Relaxed structures: Co7GeSi6

In Co7GeSi6, every Co atom was replaced by Ni, Ru or Pd. Each began in the structure of Co7GeSi6, and the atoms and the lattice relaxed within its symmetry.

Pd7GeSi6 (P4/mmm), held on the lattice of Co7GeSi6, relaxed in PBEsol (VASP):
{"group": "P4/mmm", "cell": {"a": 2.718, "c": 20.225}, "sites": [["Ge", "1c", 0.5, 0.5, 0], ["Pd", "1b", 0, 0, 0.5], ["Pd", "2g", 0, 0, 0.0775], ["Pd", "2g", 0, 0, 0.2172], ["Pd", "2g", 0, 0, 0.3583], ["Si", "2h", 0.5, 0.5, 0.1461], ["Si", "2h", 0.5, 0.5, 0.2877], ["Si", "2h", 0.5, 0.5, 0.4292]]}
